Relaxed structures: AuAg8

Films of AuAg8 with (100) faces were cut to different thicknesses. Each has the bulk's composition, and bare surfaces. Indices refer to the conventional cell of the ordered crystal (I4/mmm). On the cubic axes of the simpler crystal in which Ag and Au aren't told apart, (100) is of the type {110}. The in-plane lattice was held at the bulk's, and all atoms relaxed.

The (100) surface of AuAg8 (I4/mmm), 4.3 Å film, relaxed in r2SCAN:
9
Lattice="8.6951 0 0 0 4.1194 0 0 0 15.8664" pbc="T T F"
Ag 0 0 6.544
Ag 2.897 0 6.545
Ag 5.798 0 6.545
Ag 1.448 2.06 7.933
Au 4.348 2.06 7.933
Ag 7.247 2.06 7.933
Ag 0 0 9.323
Ag 2.897 0 9.321
Ag 5.798 0 9.321

The (100) surface of AuAg8 (I4/mmm), 4.3 Å film, relaxed in PBEsol:
9
Lattice="8.5931 0 0 0 4.0662 0 0 0 15.8664" pbc="T T F"
Ag 0 0 6.558
Ag 2.865 0 6.56
Ag 5.728 0 6.56
Ag 1.431 2.033 7.933
Au 4.297 2.033 7.933
Ag 7.162 2.033 7.933
Ag 0 0 9.308
Ag 2.865 0 9.306
Ag 5.728 0 9.306

The (100) surface of AuAg8 (I4/mmm), 8.6 Å film, relaxed in r2SCAN:
18
Lattice="8.6951 0 0 0 4.1194 0 0 0 20.1631" pbc="T T F"
Ag 0 0 6.56
Ag 2.892 0 6.567
Ag 5.803 0 6.567
Ag 1.451 2.06 7.865
Au 4.348 2.06 7.866
Ag 7.244 2.06 7.865
Ag 0 0 9.382
Ag 2.897 0 9.392
Ag 5.798 0 9.392
Ag 1.45 2.06 10.771
Ag 4.348 2.06 10.781
Ag 7.245 2.06 10.771
Au 0 0 12.297
Ag 2.897 0 12.298
Ag 5.799 0 12.298
Ag 1.455 2.06 13.596
Ag 4.348 2.06 13.603
Ag 7.24 2.06 13.596

The (100) surface of AuAg8 (I4/mmm), 8.6 Å film, relaxed in PBEsol:
18
Lattice="8.5931 0 0 0 4.0662 0 0 0 20.1631" pbc="T T F"
Ag 0 0 6.594
Ag 2.861 0 6.601
Ag 5.732 0 6.601
Ag 1.434 2.033 7.891
Au 4.297 2.033 7.896
Ag 7.159 2.033 7.891
Ag 0 0 9.384
Ag 2.863 0 9.396
Ag 5.73 0 9.396
Ag 1.433 2.033 10.768
Ag 4.297 2.033 10.779
Ag 7.16 2.033 10.768
Au 0 0 12.267
Ag 2.863 0 12.272
Ag 5.73 0 12.272
Ag 1.436 2.033 13.563
Ag 4.297 2.033 13.569
Ag 7.157 2.033 13.563

The (100) surface of AuAg8 (I4/mmm), 12.9 Å film, relaxed in r2SCAN:
27
Lattice="8.6951 0 0 0 4.1194 0 0 0 24.4598" pbc="T T F"
Ag 0 0 6.524
Ag 2.891 0 6.53
Ag 5.804 0 6.53
Ag 1.45 2.06 7.838
Au 4.348 2.06 7.834
Ag 7.245 2.06 7.838
Ag 0 0 9.344
Ag 2.897 0 9.353
Ag 5.798 0 9.353
Ag 1.448 2.06 10.776
Ag 4.348 2.06 10.786
Ag 7.247 2.06 10.776
Au 0 0 12.23
Ag 2.898 0 12.23
Ag 5.797 0 12.23
Ag 1.448 2.06 13.684
Ag 4.348 2.06 13.674
Ag 7.247 2.06 13.684
Ag 0 0 15.116
Ag 2.897 0 15.107
Ag 5.798 0 15.107
Ag 1.45 2.06 16.622
Au 4.348 2.06 16.626
Ag 7.245 2.06 16.622
Ag 0 0 17.936
Ag 2.891 0 17.93
Ag 5.804 0 17.93

The (100) surface of AuAg8 (I4/mmm), 12.9 Å film, relaxed in PBEsol:
27
Lattice="8.5931 0 0 0 4.0662 0 0 0 24.4598" pbc="T T F"
Ag 0 0 6.592
Ag 2.862 0 6.599
Ag 5.731 0 6.599
Ag 1.433 2.033 7.9
Au 4.297 2.033 7.901
Ag 7.16 2.033 7.9
Ag 0 0 9.382
Ag 2.863 0 9.391
Ag 5.73 0 9.391
Ag 1.431 2.033 10.8
Ag 4.297 2.033 10.808
Ag 7.162 2.033 10.8
Au 0 0 12.23
Ag 2.865 0 12.23
Ag 5.728 0 12.23
Ag 1.431 2.033 13.66
Ag 4.297 2.033 13.652
Ag 7.162 2.033 13.66
Ag 0 0 15.078
Ag 2.863 0 15.068
Ag 5.73 0 15.068
Ag 1.433 2.033 16.56
Au 4.297 2.033 16.559
Ag 7.16 2.033 16.56
Ag 0 0 17.868
Ag 2.862 0 17.861
Ag 5.731 0 17.861

The (100) surface of AuAg8 (I4/mmm), 17.2 Å film, relaxed in r2SCAN:
36
Lattice="8.6951 0 0 0 4.1194 0 0 0 28.7566" pbc="T T F"
Ag 0 0 6.502
Ag 2.894 0 6.509
Ag 5.801 0 6.509
Ag 1.449 2.06 7.81
Au 4.348 2.06 7.814
Ag 7.246 2.06 7.81
Ag 0 0 9.321
Ag 2.898 0 9.334
Ag 5.797 0 9.334
Ag 1.448 2.06 10.751
Ag 4.348 2.06 10.763
Ag 7.247 2.06 10.751
Au 0 0 12.207
Ag 2.899 0 12.21
Ag 5.796 0 12.21
Ag 4.348 2.06 13.649
Ag 1.451 2.06 13.654
Ag 7.244 2.06 13.654
Ag 0 0 15.107
Ag 2.897 0 15.103
Ag 5.798 0 15.103
Ag 1.448 2.06 16.547
Ag 7.247 2.06 16.547
Au 4.348 2.06 16.55
Ag 0 0 17.993
Ag 2.9 0 18.006
Ag 5.795 0 18.006
Ag 1.45 2.06 19.423
Ag 4.348 2.06 19.436
Ag 7.245 2.06 19.423
Au 0 0 20.942
Ag 2.898 0 20.946
Ag 5.797 0 20.946
Ag 1.454 2.06 22.247
Ag 7.242 2.06 22.247
Ag 4.348 2.06 22.254

The (100) surface of AuAg8 (I4/mmm), 17.2 Å film, relaxed in PBEsol:
36
Lattice="8.5931 0 0 0 4.0662 0 0 0 28.7566" pbc="T T F"
Ag 0 0 6.587
Ag 2.863 0 6.596
Ag 5.73 0 6.596
Ag 1.432 2.033 7.891
Au 4.297 2.033 7.895
Ag 7.161 2.033 7.891
Ag 0 0 9.379
Ag 2.864 0 9.391
Ag 5.73 0 9.391
Ag 1.431 2.033 10.796
Ag 4.297 2.033 10.806
Ag 7.162 2.033 10.796
Au 0 0 12.233
Ag 2.865 0 12.235
Ag 5.728 0 12.235
Ag 1.433 2.033 13.662
Ag 4.297 2.033 13.658
Ag 7.16 2.033 13.662
Ag 0 0 15.099
Ag 2.864 0 15.094
Ag 5.729 0 15.094
Ag 1.432 2.033 16.521
Au 4.297 2.033 16.524
Ag 7.161 2.033 16.521
Ag 0 0 17.951
Ag 2.866 0 17.961
Ag 5.727 0 17.961
Ag 1.433 2.033 19.366
Ag 4.297 2.033 19.377
Ag 7.16 2.033 19.366
Au 0 0 20.861
Ag 2.864 0 20.865
Ag 5.729 0 20.865
Ag 1.434 2.033 22.161
Ag 4.297 2.033 22.169
Ag 7.159 2.033 22.161
